Crystal record: Mo4Ru3Co (I4/mmm)

Mo4Ru3Co was derived from Ta4Ru3Co (I4/mmm) by replacing Ta by Mo.

We optimised the atoms and lattice with plane-wave r2SCAN in VASP, keeping the symmetry. For comparison we relaxed it with PBEsol (VASP) and the machine-learned potential SevenNet-0.

Computing times, on virtual CPUs of a shared AMD EPYC server
Method | k-points | One run
r2SCAN (VASP) | 10×10×10 | not given
r2SCAN (GPAW) | 10×10×10 | 17 min on 8 CPUs
PBEsol (VASP) | 10×10×10 | not given
SevenNet-0 | n/a | under 1 s on 1 CPU
PBEsol+DMFT (w2dynamics) | 10×10×10 | not given
One run is the wall time to compute the 8-atom cell from scratch, at fixed geometry with those k-points, plus any analysis of its bands, orbitals and charges, which differs between methods. DMFT's k-points and times are for primitive cells, which can have fewer atoms, and one run covers its bands and all the iterations of its loop.

The cell's proportions changed by 25% as it relaxed. The properties listed below are for a state with no moment on Co. The density of states is a broadened average over interpolated bands, and can be 20% or more from the value at the Fermi level itself.

The crystal is tetragonal (I4/mmm). Its primitive cell in extended XYZ format, in Å:
8
Lattice="-3.8639 0 0 0 3.8639 0 1.9319 -1.9319 -7.5882" pbc="T T T"
Co 0 0 0
Ru -1.932 1.932 0
Ru -1.932 1.932 -3.788
Ru 0 0 -3.8
Mo -1.932 0 -5.738
Mo 0 1.932 -1.85
Mo 0 1.932 -5.738
Mo -1.932 0 -1.85

At 0 K, SevenNet-0 finds no imaginary vibration in a supercell of 32 atoms. In r2SCAN it is unstable against its elements.

Property | Method and value
Formation energy (eV/atom) | r2SCAN gives 0.102, PBEsol gives 0.050, SevenNet-0 gives −0.037
Volume per atom (Å³) | r2SCAN gives 14.16, PBEsol gives 13.90, SevenNet-0 gives 14.49
Bulk modulus (GPa) | SevenNet-0 gives 253
Density of states at E_F (states/eV per atom) | r2SCAN gives 0.96, PBEsol gives 1.02

It has no band gap in r2SCAN, and the states at the Fermi level are mainly Mo d and Ru d. Dynamical mean-field theory (PBEsol+DMFT in w2dynamics; U = 7.3 eV and J = 0.88 eV on Co d; U = 3.2 eV and J = 0.53 eV on Mo d; U = 4.7 eV and J = 0.62 eV on Ru d) describes the paramagnet at 600 K. Such results depend on U and J. The paramagnet is a Fermi liquid. It has a mass enhancement of 1.2 and no large unscreened d moment.